Relaxed structures from a DFT study of Cr on Si's site in Si (Fd-3m)

They can include metastable forms and reference structures, such as a clean host or a free molecule. Learned potentials proposed many of the starting structures, and made any amorphous part.

A periodic cell (CrSi53, charge +2), relaxed in r2SCAN:
54
Lattice="8.1665 -8.1665 0 8.1665 0 8.1665 0 -8.1665 8.1665" pbc="T T T"
Cr 8.443 -7.886 1.142
Si 7.484 -5.948 2.034
Si 2.215 -0.683 2.03
Si 4.754 -3.41 2.098
Si 8.854 -10.193 3.38
Si 6.14 -7.475 3.382
Si 3.382 -4.783 3.421
Si 7.517 -8.815 4.743
Si 4.719 -6.125 4.808
Si 10.211 -6.125 4.772
Si 2.038 -3.447 4.808
Si 7.456 -3.403 4.779
Si 4.761 -0.71 4.778
Si 6.14 -10.191 6.069
Si 11.553 -10.213 6.135
Si 8.858 -7.476 6.132
Si 6.12 -4.778 6.136
Si 8.79 -13.01 6.199
Si 3.322 -7.536 6.198
Si 7.564 -0.605 7.357
Si 7.483 -11.533 7.482
Si 4.798 -8.846 7.479
Si 10.207 -8.845 7.487
Si 7.49 -6.126 7.485
Si 12.911 -6.126 7.484
Si 4.731 -3.434 7.47
Si 10.21 -3.425 7.482
Si 1.724 -6.433 7.737
Si 6.072 -12.87 8.793
Si 3.462 -10.259 8.791
Si 8.844 -10.192 8.85
Si 14.329 -10.172 8.825
Si 6.142 -7.489 8.847
Si 11.558 -7.478 8.841
Si 8.855 -4.774 8.841
Si 11.487 -13.011 8.853
Si 10.218 -11.548 10.195
Si 7.486 -8.846 10.211
Si 12.946 -8.827 10.184
Si 4.783 -6.117 10.193
Si 10.202 -6.131 10.213
Si 7.505 -3.388 10.182
Si 14.295 -12.9 11.541
Si 11.6 -10.202 11.543
Si 11.625 -15.611 11.601
Si 8.893 -12.874 11.604
Si 6.133 -10.199 11.573
Si 8.841 -7.491 11.563
Si 12.936 -11.564 12.918
Si 10.216 -8.854 12.903
Si 7.475 -6.117 12.902
Si 14.259 -15.615 14.252
Si 11.578 -12.924 14.273
Si 8.889 -10.24 14.253

A periodic cell (CrSi53, charge +2, atomic moments summing to 2.2 μB), relaxed in r2SCAN:
54
Lattice="8.1665 -8.1665 0 8.1665 0 8.1665 0 -8.1665 8.1665" pbc="T T T"
Si 7.372 -5.999 2.118
Si 4.765 -3.401 2.064
Si 2.164 -0.795 2.117
Si 8.837 -10.234 3.405
Si 6.098 -7.49 3.406
Si 3.395 -4.77 3.396
Si 7.491 -8.839 4.758
Si 4.744 -6.123 4.794
Si 10.211 -6.126 4.757
Si 2.041 -3.419 4.793
Si 7.487 -3.387 4.789
Si 4.781 -0.68 4.789
Si 8.838 -12.95 6.123
Si 6.127 -10.205 6.088
Si 11.573 -10.21 6.114
Si 3.382 -7.492 6.124
Si 8.85 -7.482 6.101
Si 6.122 -4.761 6.113
Si 7.485 -11.554 7.467
Si 4.776 -8.847 7.468
Si 10.208 -8.842 7.487
Si 2.007 -6.156 7.501
Si 7.49 -6.124 7.488
Si 12.923 -6.12 7.469
Si 4.76 -3.406 7.498
Si 10.215 -3.413 7.468
Si 7.501 -0.669 7.475
Si 6.096 -12.895 8.797
Si 11.555 -12.944 8.809
Si 3.436 -10.238 8.798
Si 8.844 -10.205 8.82
Si 14.298 -10.202 8.809
Si 6.127 -7.49 8.82
Si 11.572 -7.477 8.82
Si 8.854 -4.761 8.82
Cr 8.825 -15.672 9.045
Si 10.214 -11.565 10.195
Si 7.488 -8.846 10.211
Si 12.935 -8.843 10.195
Si 4.766 -6.122 10.195
Si 10.209 -6.123 10.211
Si 7.486 -3.401 10.195
Si 14.293 -12.928 11.535
Si 11.574 -10.203 11.534
Si 8.848 -7.485 11.549
Si 11.6 -15.64 11.571
Si 8.865 -12.9 11.572
Si 6.134 -10.199 11.564
Si 12.933 -11.566 12.912
Si 10.217 -8.85 12.919
Si 7.482 -6.118 12.919
Si 14.307 -15.641 14.285
Si 11.573 -12.928 14.258
Si 8.862 -10.193 14.284

A periodic cell (CrSi53, atomic moments summing to 3.1 μB), relaxed in r2SCAN:
54
Lattice="8.1665 -8.1665 0 8.1665 0 8.1665 0 -8.1665 8.1665" pbc="T T T"
Si 7.383 -6.061 2.094
Si 4.765 -3.401 2.05
Si 2.105 -0.771 2.086
Si 8.842 -10.232 3.393
Si 6.094 -7.491 3.398
Si 3.394 -4.771 3.396
Si 7.488 -8.844 4.738
Si 10.205 -6.131 4.735
Si 4.751 -6.126 4.774
Si 2.039 -3.414 4.773
Si 7.49 -3.387 4.778
Si 4.778 -0.677 4.777
Si 8.874 -12.938 6.135
Si 6.13 -10.204 6.102
Si 11.574 -10.214 6.115
Si 3.398 -7.458 6.134
Si 8.846 -7.486 6.102
Si 6.12 -4.759 6.115
Si 7.497 -11.559 7.463
Si 4.775 -8.837 7.463
Si 10.207 -8.846 7.469
Si 2.1 -6.074 7.503
Si 7.488 -6.125 7.469
Si 12.917 -6.131 7.465
Si 4.77 -3.397 7.488
Si 10.204 -3.416 7.465
Si 7.461 -0.701 7.556
Si 6.109 -12.915 8.797
Si 11.598 -12.903 8.824
Si 3.418 -10.222 8.797
Si 8.85 -10.204 8.836
Si 14.27 -10.228 8.836
Si 6.13 -7.484 8.836
Si 11.563 -7.488 8.837
Si 8.844 -4.768 8.837
Cr 8.867 -15.619 8.922
Si 10.217 -11.563 10.19
Si 12.918 -8.855 10.196
Si 7.495 -8.839 10.2
Si 4.772 -6.117 10.191
Si 10.202 -6.13 10.2
Si 7.476 -3.414 10.196
Si 11.585 -15.655 11.549
Si 8.847 -12.917 11.549
Si 14.299 -12.943 11.571
Si 6.135 -10.198 11.562
Si 11.557 -10.201 11.571
Si 8.848 -7.485 11.577
Si 12.931 -11.569 12.914
Si 10.208 -8.839 12.949
Si 7.494 -6.127 12.95
Si 14.309 -15.669 14.314
Si 11.563 -12.937 14.263
Si 8.834 -10.188 14.315

A periodic cell (CrSi53, charge -2, atomic moments summing to 2.9 μB), relaxed in r2SCAN:
54
Lattice="8.1665 -8.1665 0 8.1665 0 8.1665 0 -8.1665 8.1665" pbc="T T T"
Si 4.763 -3.403 2.017
Si 7.513 -6.146 2.087
Si 2.024 -0.649 2.086
Si 8.867 -10.2 3.41
Si 6.13 -7.466 3.412
Si 3.406 -4.759 3.411
Si 7.487 -8.846 4.752
Si 4.757 -6.137 4.761
Si 10.215 -6.119 4.755
Si 2.028 -3.407 4.761
Si 7.497 -3.399 4.759
Si 4.768 -0.67 4.759
Si 8.884 -12.939 6.123
Si 6.128 -10.205 6.133
Si 11.579 -10.22 6.124
Si 8.849 -7.483 6.123
Si 3.395 -7.449 6.123
Si 6.112 -4.754 6.124
Si 7.457 -0.704 7.447
Si 7.492 -11.59 7.474
Si 10.214 -8.85 7.479
Si 4.743 -8.841 7.473
Si 2.058 -6.113 7.467
Si 7.482 -6.118 7.48
Si 12.955 -6.128 7.473
Si 4.762 -3.405 7.509
Si 10.205 -3.378 7.473
Cr 8.832 -15.666 8.827
Si 11.56 -12.941 8.806
Si 8.848 -10.219 8.846
Si 14.299 -10.197 8.805
Si 6.114 -7.486 8.846
Si 11.582 -7.484 8.845
Si 8.849 -4.75 8.846
Si 6.154 -12.959 8.869
Si 3.374 -10.177 8.869
Si 10.213 -11.591 10.198
Si 7.485 -8.848 10.201
Si 12.958 -8.845 10.197
Si 4.743 -6.12 10.198
Si 10.212 -6.121 10.201
Si 7.487 -3.374 10.196
Si 11.57 -15.664 11.58
Si 8.835 -12.932 11.579
Si 14.299 -12.931 11.555
Si 6.121 -10.213 11.574
Si 11.568 -10.2 11.555
Si 8.848 -7.485 11.574
Si 12.934 -11.565 12.919
Si 10.213 -8.847 12.935
Si 7.485 -6.12 12.935
Si 14.294 -15.685 14.28
Si 11.573 -12.926 14.301
Si 8.815 -10.203 14.282

A periodic cell (CrSi53, charge -1, atomic moments summing to 2.5 μB), relaxed in r2SCAN:
54
Lattice="8.1665 -8.1665 0 8.1665 0 8.1665 0 -8.1665 8.1665" pbc="T T T"
Si 7.474 -6.13 2.033
Si 4.765 -3.401 2.032
Si 2.035 -0.69 2.031
Si 8.855 -10.209 3.393
Si 6.121 -7.475 3.393
Si 3.404 -4.762 3.408
Si 7.486 -8.845 4.738
Si 10.208 -6.127 4.739
Si 4.767 -6.132 4.757
Si 2.034 -3.4 4.758
Si 7.495 -3.402 4.762
Si 4.763 -0.672 4.761
Si 8.878 -12.923 6.136
Si 6.131 -10.202 6.118
Si 11.57 -10.21 6.123
Si 3.412 -7.454 6.134
Si 8.846 -7.486 6.112
Si 6.122 -4.762 6.123
Si 7.492 -11.567 7.474
Si 4.766 -8.84 7.473
Si 10.207 -8.844 7.477
Si 7.488 -6.126 7.476
Si 12.929 -6.127 7.475
Si 2.123 -6.048 7.483
Si 4.764 -3.402 7.482
Si 10.206 -3.404 7.476
Si 7.422 -0.742 7.518
Cr 8.856 -15.639 8.774
Si 6.127 -12.931 8.836
Si 11.602 -12.898 8.837
Si 3.401 -10.204 8.836
Si 8.85 -10.208 8.85
Si 14.258 -10.241 8.844
Si 11.568 -7.486 8.85
Si 8.845 -4.764 8.849
Si 6.126 -7.484 8.85
Si 10.216 -11.569 10.203
Si 12.93 -8.852 10.204
Si 7.491 -8.844 10.209
Si 4.763 -6.118 10.202
Si 10.206 -6.125 10.208
Si 7.48 -3.403 10.205
Si 11.567 -15.663 11.554
Si 8.839 -12.934 11.554
Si 14.301 -12.942 11.58
Si 6.126 -10.207 11.574
Si 11.559 -10.198 11.58
Si 8.848 -7.484 11.587
Si 12.931 -11.569 12.923
Si 10.208 -8.839 12.957
Si 7.493 -6.126 12.957
Si 14.293 -15.674 14.31
Si 11.563 -12.936 14.284
Si 8.827 -10.204 14.311

A periodic cell (CrSi53, charge +1, atomic moments summing to 2.7 μB), relaxed in r2SCAN:
54
Lattice="8.1665 -8.1665 0 8.1665 0 8.1665 0 -8.1665 8.1665" pbc="T T T"
Si 7.347 -5.996 2.132
Si 4.755 -3.411 2.076
Si 2.169 -0.82 2.132
Si 8.826 -10.247 3.415
Si 6.083 -7.502 3.416
Si 3.381 -4.785 3.405
Si 7.482 -8.848 4.759
Si 4.73 -6.131 4.799
Si 10.196 -6.138 4.76
Si 2.035 -3.435 4.798
Si 7.472 -3.389 4.798
Si 4.778 -0.694 4.799
Si 8.826 -12.961 6.142
Si 6.117 -10.212 6.103
Si 11.563 -10.222 6.128
Si 3.369 -7.502 6.143
Si 8.839 -7.494 6.119
Si 6.11 -4.769 6.129
Si 7.481 -11.558 7.472
Si 10.199 -8.854 7.484
Si 4.772 -8.849 7.472
Si 1.99 -6.172 7.523
Si 7.478 -6.134 7.483
Si 12.906 -6.134 7.475
Si 4.752 -3.413 7.502
Si 10.2 -3.429 7.475
Si 7.506 -0.664 7.506
Si 11.547 -12.951 8.831
Si 6.083 -12.901 8.796
Si 3.431 -10.25 8.796
Si 8.839 -10.212 8.842
Si 14.289 -10.21 8.831
Si 6.12 -7.494 8.842
Si 11.557 -7.494 8.841
Si 8.838 -4.776 8.841
Cr 8.823 -15.675 9.091
Si 10.206 -11.569 10.197
Si 12.918 -8.856 10.197
Si 7.483 -8.85 10.205
Si 4.761 -6.128 10.197
Si 10.194 -6.138 10.204
Si 7.474 -3.417 10.196
Si 11.595 -15.649 11.583
Si 8.854 -12.905 11.582
Si 14.283 -12.937 11.559
Si 6.129 -10.204 11.571
Si 11.563 -10.214 11.559
Si 8.838 -7.494 11.568
Si 12.923 -11.576 12.916
Si 10.204 -8.856 12.924
Si 7.475 -6.13 12.924
Si 14.302 -15.649 14.305
Si 11.561 -12.94 14.27
Si 8.855 -10.2 14.304

A periodic cell (CrSi53, charge +1, atomic moments summing to 3.7 μB), relaxed in r2SCAN:
54
Lattice="8.1665 -8.1665 0 8.1665 0 8.1665 0 -8.1665 8.1665" pbc="T T T"
Si 7.419 -6.147 2.088
Si 4.744 -3.418 2.069
Si 2.016 -0.722 2.067
Si 8.812 -10.222 3.403
Si 6.098 -7.523 3.415
Si 3.376 -4.789 3.405
Si 7.459 -8.875 4.785
Si 10.185 -6.15 4.781
Si 4.762 -6.125 4.769
Si 2.038 -3.402 4.766
Si 7.466 -3.408 4.793
Si 4.755 -0.699 4.789
Si 8.797 -12.917 6.102
Si 6.099 -10.239 6.138
Si 11.556 -10.221 6.14
Si 3.425 -7.54 6.096
Si 8.823 -7.512 6.132
Si 6.112 -4.778 6.143
Si 2.33 -5.851 7.241
Si 7.464 -11.581 7.508
Si 4.758 -8.872 7.505
Si 10.186 -8.865 7.499
Si 12.896 -6.152 7.497
Si 7.471 -6.146 7.5
Si 4.792 -3.373 7.504
Si 10.185 -3.435 7.496
Si 7.502 -0.659 7.574
Cr 9.008 -15.445 8.719
Si 6.096 -12.958 8.835
Si 3.374 -10.231 8.834
Si 11.621 -12.882 8.893
Si 8.831 -10.225 8.858
Si 14.3 -10.198 8.866
Si 6.112 -7.504 8.857
Si 11.546 -7.513 8.863
Si 8.822 -4.784 8.861
Si 10.182 -11.583 10.227
Si 7.467 -8.868 10.221
Si 12.901 -8.875 10.228
Si 4.759 -6.151 10.228
Si 10.183 -6.149 10.217
Si 7.46 -3.429 10.226
Si 11.544 -15.67 11.574
Si 8.828 -12.958 11.578
Si 14.273 -12.954 11.591
Si 6.109 -10.224 11.582
Si 11.543 -10.232 11.59
Si 8.829 -7.508 11.577
Si 12.904 -11.597 12.946
Si 10.173 -8.874 12.944
Si 7.463 -6.162 12.943
Si 14.284 -15.676 14.327
Si 11.544 -12.958 14.298
Si 8.824 -10.212 14.332

A periodic cell (CrSi127, charge -1, atomic moments summing to 2.5 μB), relaxed in r2SCAN:
128
Lattice="10.8887 -10.8887 0 10.8887 0 10.8887 0 -10.8887 10.8887" pbc="T T T"
Si 10.212 -8.869 2.031
Si 7.49 -6.127 2.033
Si 4.762 -3.398 2.033
Si 2.02 -0.671 2.026
Si 11.577 -12.927 3.39
Si 8.846 -10.201 3.393
Si 6.126 -7.486 3.4
Si 3.403 -4.762 3.4
Si 10.206 -11.57 4.748
Si 12.932 -8.847 4.747
Si 7.487 -8.855 4.756
Si 4.763 -6.125 4.761
Si 10.218 -6.127 4.753
Si 2.034 -3.401 4.755
Si 7.489 -3.4 4.762
Si 4.762 -0.671 4.753
Si 11.578 -15.646 6.12
Si 8.851 -12.927 6.121
Si 14.289 -12.927 6.114
Si 6.132 -10.2 6.12
Si 11.569 -10.209 6.11
Si 3.403 -7.486 6.127
Si 8.85 -7.488 6.114
Si 6.126 -4.763 6.123
Si 10.209 -14.293 7.48
Si 7.485 -11.569 7.479
Si 12.929 -11.566 7.476
Si 4.777 -8.848 7.476
Si 10.212 -8.849 7.476
Si 15.655 -8.845 7.479
Si 2.041 -6.114 7.477
Si 7.491 -6.128 7.48
Si 12.932 -6.123 7.48
Si 4.761 -3.398 7.479
Si 10.213 -3.405 7.485
Si 7.482 -0.677 7.483
Si 8.852 -15.653 8.85
Si 14.294 -15.648 8.848
Si 6.125 -12.926 8.85
Si 11.57 -12.929 8.841
Si 17.012 -12.931 8.848
Si 3.419 -10.178 8.849
Si 8.849 -10.208 8.841
Si 14.291 -10.207 8.841
Si 6.13 -7.484 8.848
Si 11.57 -7.486 8.841
Si 8.846 -4.766 8.849
Si 11.601 -18.362 8.852
Si 10.215 -17.019 10.204
Si 7.488 -14.291 10.206
Si 12.928 -14.288 10.207
Si 4.76 -11.563 10.204
Si 10.209 -11.568 10.205
Si 15.652 -11.565 10.207
Si 18.379 -8.851 10.205
Si 7.489 -8.85 10.207
Si 12.931 -8.846 10.204
Si 2.156 -8.739 10.196
Si 4.795 -6.094 10.207
Si 10.212 -6.126 10.207
Si 15.653 -6.124 10.206
Si 7.46 -3.428 10.208
Si 12.927 -3.398 10.205
Si 10.118 -0.767 10.238
Cr 11.584 -21.075 11.433
Si 8.858 -18.386 11.569
Si 14.352 -18.315 11.563
Si 6.126 -15.652 11.569
Si 11.573 -15.657 11.569
Si 17.016 -15.65 11.564
Si 19.678 -12.987 11.571
Si 3.392 -12.918 11.569
Si 8.849 -12.929 11.571
Si 14.293 -12.93 11.57
Si 6.121 -10.205 11.57
Si 11.57 -10.207 11.569
Si 17.018 -10.211 11.57
Si 8.848 -7.485 11.57
Si 14.292 -7.486 11.571
Si 11.566 -4.759 11.57
Si 12.938 -17.016 12.928
Si 10.214 -14.291 12.926
Si 15.654 -14.294 12.929
Si 7.487 -11.564 12.926
Si 12.931 -11.568 12.931
Si 18.372 -11.576 12.932
Si 4.763 -8.84 12.928
Si 10.21 -8.846 12.931
Si 15.654 -8.85 12.927
Si 7.484 -6.123 12.929
Si 12.928 -6.123 12.927
Si 10.201 -3.404 12.932
Si 14.283 -21.106 14.272
Si 11.561 -18.385 14.272
Si 17.018 -18.378 14.294
Si 8.849 -15.652 14.288
Si 19.739 -15.659 14.296
Si 14.288 -15.649 14.294
Si 6.126 -12.928 14.288
Si 11.57 -12.929 14.296
Si 17.007 -12.928 14.296
Si 8.848 -10.208 14.296
Si 14.293 -10.207 14.296
Si 11.57 -7.485 14.296
Si 15.653 -17.013 15.65
Si 12.931 -14.287 15.66
Si 18.375 -14.291 15.651
Si 10.214 -11.563 15.657
Si 15.65 -11.568 15.663
Si 12.927 -8.85 15.656
Si 7.49 -8.847 15.661
Si 10.21 -6.128 15.663
Si 17.01 -21.103 17.01
Si 14.288 -18.379 17.008
Si 19.748 -18.386 17.033
Si 11.564 -15.655 17.012
Si 17.014 -15.653 17.015
Si 8.85 -12.928 17.016
Si 14.28 -12.919 17.032
Si 11.57 -10.207 17.032
Si 18.377 -17.015 18.375
Si 15.652 -14.289 18.375
Si 12.925 -11.559 18.407
Si 10.219 -8.854 18.408
Si 17.015 -18.378 19.738
Si 14.289 -15.651 19.738
Si 19.734 -21.123 19.752
Si 11.545 -12.929 19.754

A periodic cell (CrSi127, charge +1, atomic moments summing to 2.7 μB), relaxed in r2SCAN:
128
Lattice="10.8887 -10.8887 0 10.8887 0 10.8887 0 -10.8887 10.8887" pbc="T T T"
Si 10.133 -8.768 2.102
Si 7.477 -6.116 2.053
Si 4.772 -3.411 2.053
Si 2.117 -0.754 2.098
Si 11.564 -12.945 3.413
Si 8.832 -10.213 3.413
Si 6.12 -7.488 3.402
Si 3.401 -4.769 3.402
Si 10.211 -11.565 4.77
Si 12.928 -8.851 4.771
Si 7.472 -8.844 4.783
Si 4.758 -6.131 4.777
Si 10.203 -6.11 4.782
Si 2.045 -3.417 4.782
Si 7.491 -3.397 4.776
Si 4.778 -0.685 4.782
Si 11.567 -15.659 6.13
Si 8.847 -12.93 6.119
Si 14.297 -12.937 6.125
Si 6.119 -10.21 6.131
Si 11.569 -10.208 6.127
Si 3.397 -7.492 6.134
Si 8.841 -7.48 6.125
Si 6.125 -4.764 6.12
Si 10.206 -14.291 7.486
Si 7.486 -11.572 7.486
Si 12.934 -11.573 7.487
Si 4.759 -8.854 7.497
Si 10.205 -8.843 7.487
Si 15.653 -8.845 7.486
Si 2.036 -6.13 7.497
Si 7.48 -6.12 7.499
Si 12.933 -6.125 7.486
Si 4.769 -3.409 7.499
Si 10.212 -3.399 7.496
Si 7.49 -0.676 7.496
Si 14.291 -15.662 8.849
Si 8.845 -15.65 8.842
Si 6.128 -12.933 8.842
Si 11.569 -12.931 8.841
Si 17.022 -12.932 8.849
Si 8.846 -10.209 8.841
Si 14.292 -10.207 8.841
Si 6.115 -7.486 8.849
Si 11.57 -7.485 8.841
Si 8.846 -4.756 8.849
Si 11.564 -18.38 8.852
Si 3.398 -10.213 8.851
Si 10.21 -17.005 10.206
Si 7.486 -14.292 10.21
Si 12.931 -14.291 10.206
Si 4.773 -11.567 10.206
Si 10.208 -11.57 10.207
Si 15.651 -11.571 10.206
Si 2.048 -8.841 10.203
Si 7.487 -8.846 10.206
Si 12.931 -8.846 10.207
Si 18.365 -8.849 10.207
Si 4.765 -6.123 10.224
Si 10.207 -6.126 10.206
Si 15.653 -6.124 10.211
Si 7.483 -3.406 10.224
Si 12.93 -3.413 10.207
Si 10.2 -0.692 10.196
Si 8.829 -18.357 11.549
Si 3.42 -12.947 11.549
Si 14.291 -18.375 11.568
Si 6.125 -15.652 11.564
Si 17.013 -15.653 11.573
Si 11.57 -15.65 11.566
Si 8.847 -12.93 11.565
Si 14.291 -12.93 11.565
Si 19.735 -12.931 11.567
Si 6.128 -10.207 11.566
Si 11.569 -10.208 11.563
Si 17.009 -10.211 11.566
Si 8.847 -7.487 11.565
Si 14.291 -7.486 11.566
Si 11.567 -4.768 11.566
Cr 11.563 -21.097 11.662
Si 12.933 -17.008 12.929
Si 10.209 -14.289 12.93
Si 15.651 -14.289 12.933
Si 7.489 -11.569 12.93
Si 12.93 -11.568 12.931
Si 18.371 -11.57 12.929
Si 4.769 -8.845 12.93
Si 10.209 -8.848 12.931
Si 15.651 -8.847 12.93
Si 7.488 -6.127 12.933
Si 12.931 -6.126 12.93
Si 10.207 -3.407 12.929
Si 14.307 -21.091 14.301
Si 11.578 -18.359 14.302
Si 17.016 -18.376 14.291
Si 19.737 -15.655 14.29
Si 8.848 -15.646 14.289
Si 14.29 -15.65 14.291
Si 6.131 -12.929 14.289
Si 11.568 -12.928 14.288
Si 17.012 -12.928 14.29
Si 8.849 -10.21 14.288
Si 14.29 -10.207 14.288
Si 11.571 -7.488 14.288
Si 15.652 -17.014 15.65
Si 12.926 -14.29 15.654
Si 18.375 -14.291 15.651
Si 10.209 -11.568 15.657
Si 15.652 -11.565 15.655
Si 7.487 -8.852 15.655
Si 12.93 -8.848 15.656
Si 10.212 -6.126 15.654
Si 17.019 -21.096 17.019
Si 14.292 -18.375 17.008
Si 19.735 -18.375 17.007
Si 17.013 -15.653 17.007
Si 11.571 -15.648 17.019
Si 8.853 -12.925 17.021
Si 14.292 -12.931 17.007
Si 11.569 -10.208 17.013
Si 18.375 -17.013 18.373
Si 15.653 -14.291 18.373
Si 12.933 -11.57 18.374
Si 10.206 -8.845 18.375
Si 19.739 -21.091 19.739
Si 17.011 -18.372 19.731
Si 14.294 -15.656 19.731
Si 11.577 -12.928 19.738

A periodic cell (CrSi127, atomic moments summing to 2.1 μB), relaxed in r2SCAN:
128
Lattice="10.8887 -10.8887 0 10.8887 0 10.8887 0 -10.8887 10.8887" pbc="T T T"
Si 7.479 -6.117 2.043
Si 4.773 -3.411 2.043
Si 10.171 -8.81 2.08
Si 2.08 -0.718 2.08
Si 11.567 -12.939 3.413
Si 8.839 -10.21 3.413
Si 6.126 -7.487 3.403
Si 3.401 -4.762 3.403
Si 10.209 -11.569 4.765
Si 7.478 -8.85 4.773
Si 12.931 -8.846 4.764
Si 4.765 -6.123 4.762
Si 10.211 -6.116 4.774
Si 2.039 -3.411 4.773
Si 7.486 -3.404 4.764
Si 4.773 -0.678 4.774
Si 11.566 -15.657 6.129
Si 8.848 -12.93 6.125
Si 14.289 -12.927 6.124
Si 6.12 -10.211 6.129
Si 11.569 -10.207 6.123
Si 3.403 -7.486 6.123
Si 8.85 -7.489 6.124
Si 6.125 -4.764 6.125
Si 10.208 -14.291 7.487
Si 7.486 -11.57 7.487
Si 12.929 -11.567 7.486
Si 4.766 -8.844 7.485
Si 10.211 -8.848 7.487
Si 15.653 -8.846 7.487
Si 2.044 -6.123 7.485
Si 7.489 -6.125 7.484
Si 12.932 -6.125 7.486
Si 4.764 -3.401 7.484
Si 10.207 -3.406 7.484
Si 7.484 -0.682 7.485
Si 11.565 -18.369 8.841
Si 8.849 -15.654 8.847
Si 14.292 -15.65 8.849
Si 6.124 -12.929 8.847
Si 11.57 -12.93 8.847
Si 17.013 -12.93 8.85
Si 3.409 -10.213 8.841
Si 8.847 -10.207 8.847
Si 14.292 -10.208 8.847
Si 6.128 -7.485 8.848
Si 11.57 -7.485 8.847
Si 8.847 -4.764 8.85
Si 10.207 -17.015 10.211
Si 7.487 -14.291 10.206
Si 12.928 -14.292 10.21
Si 4.763 -11.571 10.21
Si 10.209 -11.568 10.207
Si 15.654 -11.566 10.21
Si 2.073 -8.817 10.179
Si 7.486 -8.849 10.21
Si 12.931 -8.848 10.208
Si 18.376 -8.846 10.21
Si 4.767 -6.123 10.209
Si 10.211 -6.123 10.21
Si 15.653 -6.125 10.206
Si 7.483 -3.406 10.211
Si 12.932 -3.402 10.209
Si 10.181 -0.709 10.181
Cr 11.572 -21.095 11.585
Si 8.838 -18.365 11.571
Si 14.298 -18.367 11.578
Si 6.125 -15.652 11.564
Si 11.565 -15.652 11.571
Si 17.013 -15.653 11.572
Si 3.412 -12.941 11.571
Si 8.848 -12.93 11.567
Si 14.292 -12.93 11.567
Si 19.731 -12.936 11.577
Si 6.125 -10.213 11.57
Si 11.57 -10.208 11.569
Si 17.014 -10.204 11.57
Si 8.848 -7.486 11.567
Si 14.292 -7.486 11.568
Si 11.574 -4.763 11.57
Si 12.926 -17.011 12.932
Si 10.207 -14.289 12.932
Si 15.652 -14.29 12.93
Si 7.489 -11.571 12.932
Si 12.932 -11.57 12.93
Si 18.373 -11.566 12.931
Si 4.766 -8.851 12.931
Si 10.208 -8.847 12.93
Si 15.651 -8.846 12.932
Si 7.487 -6.126 12.93
Si 12.932 -6.127 12.931
Si 10.212 -3.405 12.931
Si 14.301 -21.095 14.302
Si 11.57 -18.365 14.302
Si 17.013 -18.374 14.289
Si 8.849 -15.654 14.292
Si 14.292 -15.652 14.289
Si 19.736 -15.651 14.29
Si 6.125 -12.929 14.293
Si 11.571 -12.93 14.291
Si 17.015 -12.93 14.29
Si 8.847 -10.207 14.291
Si 14.292 -10.209 14.292
Si 11.569 -7.486 14.291
Si 15.653 -17.013 15.651
Si 12.933 -14.291 15.651
Si 18.376 -14.291 15.652
Si 10.208 -11.57 15.651
Si 15.654 -11.571 15.651
Si 7.487 -8.845 15.651
Si 12.93 -8.847 15.651
Si 10.207 -6.124 15.652
Si 17.018 -21.092 17.017
Si 14.293 -18.374 17.013
Si 19.737 -18.375 17.013
Si 17.014 -15.652 17.013
Si 11.574 -15.648 17.017
Si 8.848 -12.93 17.014
Si 14.292 -12.929 17.013
Si 11.569 -10.209 17.011
Si 18.376 -17.014 18.374
Si 15.653 -14.291 18.374
Si 12.93 -11.57 18.373
Si 10.209 -8.848 18.373
Si 19.731 -21.093 19.73
Si 17.016 -18.375 19.736
Si 14.291 -15.651 19.735
Si 11.572 -12.936 19.73
